Ta3NbVN5 (P3m1)

The starting structure is that of TaN (P-6m2), with 1/5 of the Ta replaced by Nb and 1/5 of the Ta replaced by V in one ordered arrangement.

How was it computed?
VASP relaxed the cell in PBE, with PBE PAW potentials (N, V_sv, Nb_sv, Ta_pv), a 520 eV cutoff, Gaussian smearing of 0.1 eV. A copy was also relaxed with the machine-learned potential MACE-MPA-0.

Computing times, on virtual CPUs of a shared server
Method | k-points | One run
PBE (VASP) | 14×14×3 | 2.4 min on 2 CPUs
SCAN (VASP) | 14×14×3 | 4.8 min on 4 CPUs
MACE-MPA-0 | n/a | under 1 s on 1 CPU
One run is the wall time to compute the 10-atom cell from scratch, at fixed geometry with those k-points, plus any analysis of its bands, orbitals and charges, which differs between methods.

The density of states is a broadened average over interpolated bands, and can be 20% or more from the value at the Fermi level itself. The orbitals' densities at the program's own Fermi level add up to more than the PBE density of states. Two such values in three are over 10% too low, and some by half.

What does the calculation predict?
Method | Formation energy (eV/atom) | Volume per atom (Å³) | Bulk modulus (GPa) | Density of states at E_F (states/eV per atom)
PBE | −1.132 | 10.54 | n/a | 0.08
MACE-MPA-0 | −1.038 | 10.54 | 331 | n/a

It has no band gap in PBE, and the states at the Fermi level are mainly Ta d and V d.

What is known of its stability?
At 0 K, MACE-MPA-0 finds no imaginary vibration in a supercell of 40 atoms.

Where are the atoms?
The crystal is trigonal (P3m1). Its primitive cell in extended XYZ format, in Å:
10
Lattice="2.9242 0 0 -1.4621 2.5324 0 0 0 14.2284" pbc="T T T"
N 1.462 0.844 14.166
N 1.462 0.844 2.85
N 1.462 0.844 5.748
N 1.462 0.844 8.646
N 1.462 0.844 11.276
V 0 0 9.961
Nb 0 0 1.392
Ta 0 0 4.294
Ta 0 0 7.208
Ta 0 0 12.715